Relaxed structures: PtSSe

One point defect at a time was put into PtSSe: Se-on-S antisite; Se vacancy; Pt vacancy. The perfect cell has 24 atoms. Its lattice was held, and the atoms relaxed.

PtSSe (P-3m1), relaxed in r2SCAN+D3(BJ) (VASP):
{"group": "P-3m1", "cell": {"a": 3.635, "c": 10.41}, "sites": [["Pt", "2c", 0, 0, 0.2328], ["S", "2d", "1/3", "2/3", 0.8822], ["Se", "2d", "1/3", "2/3", 0.3606]]}

PtSSe (P-3m1), relaxed in rev-vdW-DF2 (VASP):
{"group": "P-3m1", "cell": {"a": 3.678, "c": 9.966}, "sites": [["Pt", "2c", 0, 0, 0.234], ["S", "2d", "1/3", "2/3", 0.1139], ["Se", "2d", "1/3", "2/3", 0.6325]]}

A neutral Se-on-S antisite in PtSSe (P-3m1), 24-atom cell, relaxed in r2SCAN+D3(BJ) (VASP):
{"group": "P3m1", "cell": {"a": 7.271, "c": 10.41}, "sites": [["Pt", "1a", 0, 0, 0.2349], ["Pt", "1a", 0, 0, 0.7651], ["Pt", "3d", 0.5001, 0.0001, 0.7651], ["Pt", "3d", 0.5019, 0.0038, 0.2361], ["S", "1c", "2/3", "1/3", 0.8804], ["S", "3d", 0.1665, 0.333, 0.88], ["S", "3d", 0.3347, 0.1674, 0.1208], ["Se", "1b", "1/3", "2/3", 0.1075], ["Se", "1b", "1/3", "2/3", 0.6373], ["Se", "1c", "2/3", "1/3", 0.3696], ["Se", "3d", 0.1669, 0.3338, 0.3622], ["Se", "3d", 0.3334, 0.1667, 0.6375]]}

A neutral Se-on-S antisite in PtSSe (P-3m1), 24-atom cell, relaxed in rev-vdW-DF2 (VASP):
{"group": "P3m1", "cell": {"a": 7.357, "c": 9.966}, "sites": [["Pt", "1c", "2/3", "1/3", 0.2358], ["Pt", "1c", "2/3", "1/3", 0.7643], ["Pt", "3d", 0.1667, 0.3335, 0.7638], ["Pt", "3d", 0.1688, 0.3375, 0.2375], ["S", "1b", "1/3", "2/3", 0.8843], ["S", "3d", 0.0017, 0.5008, 0.1169], ["S", "3d", 0.3331, 0.1666, 0.8839], ["Se", "1a", 0, 0, 0.103], ["Se", "1a", 0, 0, 0.6302], ["Se", "1b", "1/3", "2/3", 0.3777], ["Se", "3d", 0.3328, 0.1664, 0.3688], ["Se", "3d", 0.5, 0.0001, 0.6306]]}

A neutral Se vacancy in PtSSe (P-3m1), 24-atom cell, relaxed in r2SCAN+D3(BJ) (VASP):
{"group": "P3m1", "cell": {"a": 7.271, "c": 10.41}, "sites": [["Pt", "1c", "2/3", "1/3", 0.2323], ["Pt", "1c", "2/3", "1/3", 0.769], ["Pt", "3d", 0.165, 0.33, 0.7709], ["Pt", "3d", 0.1667, 0.3333, 0.2326], ["S", "1a", 0, 0, 0.1176], ["S", "1b", "1/3", "2/3", 0.8795], ["S", "3d", 0.001, 0.5005, 0.1174], ["S", "3d", 0.3281, 0.1641, 0.8802], ["Se", "1b", "1/3", "2/3", 0.3609], ["Se", "3d", 0.3323, 0.1661, 0.361], ["Se", "3d", 0.5002, 0.0004, 0.6401]]}

A neutral Se vacancy in PtSSe (P-3m1), 24-atom cell, relaxed in rev-vdW-DF2 (VASP):
{"group": "P3m1", "cell": {"a": 7.357, "c": 9.966}, "sites": [["Pt", "1c", "2/3", "1/3", 0.2341], ["Pt", "1c", "2/3", "1/3", 0.7664], ["Pt", "3d", 0.1643, 0.3285, 0.7684], ["Pt", "3d", 0.1668, 0.3335, 0.2342], ["S", "1a", 0, 0, 0.1143], ["S", "1b", "1/3", "2/3", 0.8824], ["S", "3d", 0.0012, 0.5006, 0.1143], ["S", "3d", 0.3277, 0.1639, 0.8823], ["Se", "1b", "1/3", "2/3", 0.3681], ["Se", "3d", 0.0004, 0.5002, 0.6326], ["Se", "3d", 0.3318, 0.1659, 0.3684]]}

A neutral Pt vacancy in PtSSe (P-3m1), 24-atom cell, relaxed in r2SCAN+D3(BJ) (VASP):
23
Lattice="7.2708 0 0 -3.6354 6.2967 0 0 0 10.4101" pbc="T T T"
S 0.23 4.326 0.957
S 1.893 1.046 1.183
S 5.531 1.103 1.204
S 3.723 4.186 1.204
Pt 0.078 0.013 2.38
Pt 3.729 0.035 2.382
Pt -1.796 3.136 2.393
Pt 1.911 3.155 2.361
Se 0.051 2.135 3.678
Se -1.73 5.238 3.693
Se 1.903 5.244 3.716
Se 3.631 2.082 3.843
Se 2.01 1.34 6.459
Se -0.06 4.115 6.691
Se 5.391 0.841 6.78
Se 3.727 4.553 7.101
Pt 5.439 2.959 8.022
Pt -0.244 6.251 7.965
Pt 1.779 3.211 8.121
S -2.265 5.192 8.865
S 0.025 1.997 9.16
S 3.57 2.015 9.21
S 1.276 5.076 9.54

A neutral Pt vacancy in PtSSe (P-3m1), 24-atom cell, relaxed in rev-vdW-DF2 (VASP):
23
Lattice="7.3567 0 0 -3.6784 6.3711 0 0 0 9.9664" pbc="T T T"
S 0.215 4.403 0.869
S 1.894 1.041 1.158
S 5.557 1.099 1.177
S 3.731 4.182 1.183
Pt 1.892 3.154 2.34
Pt -3.631 6.349 2.333
Pt 3.743 0.011 2.356
Pt 5.508 3.14 2.357
Se 0.001 2.129 3.624
Se -1.782 5.257 3.634
Se 1.9 5.272 3.669
Se 3.604 2.053 3.924
Se 1.981 1.312 6.09
Se 5.452 0.931 6.292
Se -0.024 4.202 6.263
Se 3.805 4.658 6.696
Pt 5.544 3.038 7.596
Pt -0.19 6.35 7.555
Pt 1.851 3.283 7.682
S -2.191 5.262 8.517
S 0.065 2.058 8.722
S 3.656 2.077 8.803
S 1.369 5.18 9.087
